Pt2CoAl4 (P4/mmm)

Pt2CoAl4 was modelled from Rh2CoAl4 (P4/mmm) by replacing Rh by Cu, then replacing Cu by Pt.

r2SCAN: meta-GGA DFT (our DFT code), gave the structure
HSE06: hybrid DFT (our DFT code), relaxed for itself
PBEsol: plane-wave DFT (our DFT code), relaxed for itself

Computing times, on virtual CPUs of a shared AMD EPYC server
Method | k-points | One run
r2SCAN (our DFT code) | 10×10×7 | 97 s on 1 CPU
PBEsol (our DFT code) | 10×10×7 | 60 s on 1 CPU
MS1 (VASP) | 10×10×7 | not given
r2SCAN+rVV10 (our DFT code) | 10×10×7 | 54 s on 1 CPU
HSE06 (our DFT code) | 8×8×6 | 54 s on 8 CPUs
HISS (our DFT code) | 8×8×6 | 57 s on 8 CPUs
PBEsol+DMFT (w2dynamics) | 10×10×8 | not given
One run is the wall time to compute the 7-atom cell from scratch, at fixed geometry with those k-points, plus any analysis of its bands, orbitals and charges, which differs between methods. DMFT's k-points and times are for primitive cells, which can have fewer atoms, and one run covers its bands and all the iterations of its loop.

r2SCAN tends to overstate a metal's moments. HSE06 tends to make a metal's bands too wide and its moments too large, so a GGA is often nearer to measurement. The density of states is a broadened average over interpolated bands, and can be 20% or more from the value at the Fermi level itself. Bulk Pt2CoAl4 was computed with parallel spins. At its relaxed geometry under PBEsol, the lower of two antiparallel starts ends within 15 meV per magnetic atom, so the true order is left open. That test may not hold for r2SCAN, which finds much larger moments.

The crystal is tetragonal (P4/mmm). Its primitive cell in extended XYZ format, in Å:
7
Lattice="4.2049 0 0 0 4.2049 0 0 0 5.8859" pbc="T T T"
Al 0 2.102 1.494
Al 0 2.102 4.392
Al 2.102 0 1.494
Al 2.102 0 4.392
Co 0 0 0
Pt 0 0 2.943
Pt 2.102 2.102 0

Property | Method and value
Formation energy (eV/atom) | r2SCAN gives −0.908, HSE06 gives −1.016, PBEsol gives −0.816
Spin moment per atom (μB) | r2SCAN gives 0.21, HSE06 gives 0.23, PBEsol gives 0.16
Volume per atom (Å³) | r2SCAN gives 14.87, HSE06 gives 14.96, PBEsol gives 14.68
Bulk modulus (GPa) | r2SCAN gives 163, HSE06 gives 157, PBEsol gives 163
Density of states at E_F (states/eV per atom) | r2SCAN gives 0.26, HSE06 gives 0.22, PBEsol gives 0.46
Shear modulus (GPa) | r2SCAN gives 72, HSE06 gives 72, PBEsol gives 61

It has no band gap in r2SCAN. It has none in HSE06 or HISS either. The force field EAM has no result, as it relaxes the crystal to another structure. Dynamical mean-field theory (PBEsol+DMFT in w2dynamics; U = 7.3 eV and J = 0.88 eV on Co d) describes the paramagnet at 600 K. Such results depend on U and J. The paramagnet is a metal whose quasiparticles are damped, so its mass enhancement is rough. It has a mass enhancement of 1.9 and no large unscreened d moment.

At 0 K, PBEsol finds no imaginary vibration at the zone centre.